Relaxed structures: Li2ZrF6

One point defect at a time was put into Li2ZrF6: Li vacancy; Cu interstitial. The perfect cell has 27 atoms. Its lattice was held, and the atoms relaxed.

A neutral Li vacancy in Li2ZrF6 (P-31m), 27-atom cell, spin-polarized, relaxed in PBEsol (VASP):
{"group": "R32", "cell": {"a": 8.604, "c": 13.911}, "sites": [["F", "18f", 0.0959, 0.554, 0.2526], ["F", "18f", 0.1072, 0.2238, 0.9133], ["F", "18f", 0.1096, 0.2224, 0.2465], ["Li", "6c", 0, 0, 0.1649], ["Li", "9e", 0, 0.6733, 0.5], ["Zr", "9d", 0, 0.3375, 0]]}

A neutral Cu interstitial in Li2ZrF6 (P-31m), 27-atom cell, spin-polarized, relaxed in PBEsol (VASP):
28
Lattice="-2.4837 -4.3018 -4.6371 -2.4837 4.3018 -4.6371 4.9673 0 -4.6371" pbc="T T T"
F -0.841 -1.435 -10.514
F -3.227 -0.06 -10.456
F 1.74 -0.049 -10.493
F -0.696 1.338 -10.414
F 1.745 2.841 -10.428
Cu 0.392 -2.737 -9.299
Zr 0.148 -0.099 -9.236
F -1.547 -0.06 -8.111
F 0.905 1.388 -8.088
F 0.914 4.149 -8.02
F 0.844 -1.264 -7.643
Li 2.571 1.434 -7.261
Li -2.404 -1.447 -7.068
Li 0.028 2.786 -6.953
Li -2.417 1.369 -6.949
Li 2.6 -1.517 -6.842
Li 0.133 -2.954 -6.678
F -0.833 -1.555 -5.75
F -0.752 1.308 -5.849
F 1.756 -0.026 -5.694
Zr -2.408 -4.272 -4.67
Zr -0.003 -0.109 -4.636
F 0.952 1.369 -3.579
F -1.677 -0.103 -3.531
F -1.584 2.882 -3.491
F -1.568 -2.917 -3.416
F 0.846 -1.462 -3.416
F -0.582 1.205 -1.637
